Magnetic moments of SrFe2Ge2O7 (Cmcm)

The starting structure is that of BaZn2Si2O7 (Cmcm), with Zn replaced by Fe, Si replaced by Ge, and Ba replaced by Sr.

VASP relaxed the atoms and the lattice in PBE+U, with PBE PAW potentials (O, Fe_pv, Ge_d, Sr_sv), a 520 eV cutoff, Gaussian smearing of 0.05 eV, U = 5.3 eV on Fe d and 3×3×4 k-points along the computed cell's own vectors. r2SCAN was run once at that geometry, with no U, from the same starting spins. The spins are collinear and spin–orbit coupling is left out, so no moment has an orbital part. An atom's moment is the part within a sphere round it, so the atoms' moments needn't add up to the cell's. In a test, such moments on V to Ni lay typically 0.2 to 0.4 μB from measured ordered moments. In a test, a search of spin orders like the one below ended with antiparallel spins for three in four known antiferromagnets, and with parallel ones for seven in eight ferromagnets.

Computing times, on virtual CPUs of a shared server
Method | k-points | Work | Runs | Total CPU time
PBE+U (VASP) | 3×3×4 | 1 cell of 24 atoms, relaxed | 9 | 5.9 h
r2SCAN (VASP) | 3×3×4 | 1 cell of 24 atoms, fixed geometry | 1 | 64 min
A total includes any relaxation, mostly from another method's geometry, and further runs for band edges, spin states, other properties or references, whose cells and meshes can differ.

The PBE+U formation energy is against the pure elements, each relaxed by the same method but with no U on Fe. It includes the fitted corrections of Wang et al. (2021) that the Materials Project uses: −0.687 eV for each O and −2.256 eV for each Fe. In a test on known compounds, such values lay typically 0.05 eV per atom from measured enthalpies, and over 0.18 in one case of ten. It doesn't show whether the crystal is stable against other compounds.

The crystal is orthorhombic (Cmcm). Its 24-atom cell in POSCAR format:
SrFe2Ge2O7
1.0
6.8402 -4.1616 0
6.8402 4.1616 0
0 0 6.537
O Fe Ge Sr
14 4 4 2
Direct
0.8363 0.7568 0.25
0.4288 0.8121 0.4794
0.7568 0.8363 0.75
0.4288 0.8121 0.0206
0.1637 0.2432 0.75
0.9129 0.0871 0.75
0.5712 0.1879 0.5206
0.1879 0.5712 0.4794
0.5712 0.1879 0.9794
0.8121 0.4288 0.9794
0.0871 0.9129 0.25
0.1879 0.5712 0.0206
0.8121 0.4288 0.5206
0.2432 0.1637 0.25
0.2893 0.2893 0.5
0.7107 0.7107 0.5
0.2893 0.2893 0
0.7107 0.7107 0
0.6851 0.0818 0.75
0.9182 0.3149 0.75
0.0818 0.6851 0.25
0.3149 0.9182 0.25
0.7764 0.2236 0.25
0.2236 0.7764 0.75

Spin moments in μB, in the same order of atoms:
PBE+U: 0.00 −0.02 0.00 0.02 0.00 0.00 0.02 0.02 −0.02 0.02 0.00 −0.02 −0.02 0.00 3.71 −3.71 −3.71 3.71 0.00 0.00 0.00 0.00 0.00 0.00
r2SCAN: 0.00 −0.05 0.00 0.05 0.00 0.00 0.05 0.05 −0.05 0.05 0.00 −0.05 −0.05 0.00 3.58 −3.58 −3.58 3.58 0.00 0.00 0.00 0.00 0.00 0.00

Net spin moment of the 24-atom cell: PBE+U gives 0.00 μB, r2SCAN gives 0.00 μB
Formation energy: PBE+U gives −2.193 eV/atom
Volume: PBE+U gives 15.51 Å³ per atom

In PBE+U the state given has antiparallel spins that cancel, and a gap at the computed k-points. Its spins started with sizes of 5 μB on Fe. The crystal was first relaxed from a start with parallel spins, and two other patterns of signs were then tried at that geometry. The lower lay 13 meV per atom of Fe below the first state, so it was relaxed in its turn and is the one given. The first had parallel spins, with a net moment of 16.00 μB for this cell. An order that wasn't tried may lie lower. The relaxation kept the symmetry of the atoms and their starting spins. Any distortions of under 0.02 Å were then averaged out.